Magnetic moments of Li2Ni2Ge2O7 (Ama2)

The starting structure is that of Na2Zn2Si2O7 (Ama2), with Zn replaced by Ni, Na replaced by Li, and Si replaced by Ge.

Method
VASP relaxed the atoms and the lattice in PBE+U, with PBE PAW potentials (Li_sv, O, Ni_pv, Ge_d), a 520 eV cutoff, Gaussian smearing of 0.05 eV, U = 6.2 eV on Ni d and 2×5×5 k-points along the computed cell's own vectors. r2SCAN was run once at that geometry, with no U, from the same starting spins. The spins are collinear and spin–orbit coupling is left out, so no moment has an orbital part. An atom's moment is the part within a sphere round it, so the atoms' moments needn't add up to the cell's. In a test, such moments on V to Ni lay typically 0.2 to 0.4 μB from measured ordered moments. In a test, a search of spin orders like the one below ended with antiparallel spins for three in four known antiferromagnets, and with parallel ones for seven in eight ferromagnets.

Computing times, on virtual CPUs of a shared server
Method | k-points | Work | Runs | Total CPU time
PBE+U (VASP) | 2×5×5 | 1 cell of 26 atoms, relaxed | 6 | 9.3 h
r2SCAN (VASP) | 2×5×5 | 1 cell of 26 atoms, fixed geometry | 1 | 2.2 h
A total includes any relaxation, mostly from another method's geometry, and further runs for band edges, spin states, other properties or references, whose cells and meshes can differ.

A machine-learned potential finds that the relaxed structure, once disturbed, distorts and gains about 17 meV per atom or more. The atoms moved far, or the cell changed much in shape, as it relaxed. So its bonds may not be those of the starting structure. The PBE+U formation energy is against the pure elements, each relaxed by the same method but with no U on Ni. It includes the fitted corrections of Wang et al. (2021) that the Materials Project uses: −0.687 eV for each O and −2.541 eV for each Ni. In a test on known compounds, such values lay typically 0.05 eV per atom from measured enthalpies, and over 0.18 in one case of ten. It doesn't show whether the crystal is stable against other compounds.

Structure
The crystal is orthorhombic (Ama2). Its 26-atom cell in extended XYZ format, in Å:
26
Lattice="13.9703 0 0 0 4.7809 2.5923 0 -4.7809 2.5923" pbc="T T T"
Li 3.493 -3.635 2.17
Li 10.478 3.635 2.17
Li 6.985 0 0.1
Li 0 0 0.1
O 4.956 0.688 3.67
O 9.014 -0.688 3.67
O 2.029 0.688 3.67
O 11.942 -0.688 3.67
O 6.286 -1.828 3.755
O 7.684 1.828 3.755
O 0.699 -1.828 3.755
O 13.272 1.828 3.755
O 5.543 -0.811 1.174
O 8.428 0.811 1.174
O 1.442 -0.811 1.174
O 12.528 0.811 1.174
O 10.478 1.777 3.026
O 3.493 -1.777 3.026
Ni 5.905 2.208 2.934
Ni 8.065 -2.208 2.934
Ni 1.08 2.208 2.934
Ni 12.89 -2.208 2.934
Ge 5.079 -0.867 2.861
Ge 8.892 0.867 2.861
Ge 1.906 -0.867 2.861
Ge 12.064 0.867 2.861

Spin moments in μB, in the same order of atoms:
PBE+U: 0.00 0.00 0.00 0.00 0.02 −0.02 −0.02 0.02 −0.01 0.01 0.01 −0.01 0.04 −0.04 −0.04 0.04 0.00 0.00 1.79 −1.79 −1.79 1.79 0.01 −0.01 −0.01 0.01
r2SCAN: 0.00 0.00 0.00 0.00 0.03 −0.03 −0.03 0.03 −0.02 0.02 0.02 −0.02 0.07 −0.07 −0.07 0.07 0.00 0.00 1.67 −1.67 −1.67 1.67 0.01 −0.01 −0.01 0.01

Results
Net spin moment of the 26-atom cell: PBE+U gives 0.00 μB, r2SCAN gives 0.00 μB
Formation energy: PBE+U gives −1.858 eV/atom
Volume: PBE+U gives 13.32 Å³ per atom

In PBE+U the state given has antiparallel spins that cancel, and a gap at the computed k-points. Its spins started with sizes of 3 μB on Ni. The crystal was first relaxed from a start with parallel spins, and two other patterns of signs were then tried at that geometry. The lower lay 1 meV per atom of Ni below the first state, so it was relaxed in its turn and is the one given. The first had parallel spins, with a net moment of 8.00 μB for this cell. So small a difference leaves the true order open. The relaxation kept the symmetry of the atoms and their starting spins. Any distortions of under 0.02 Å were then averaged out.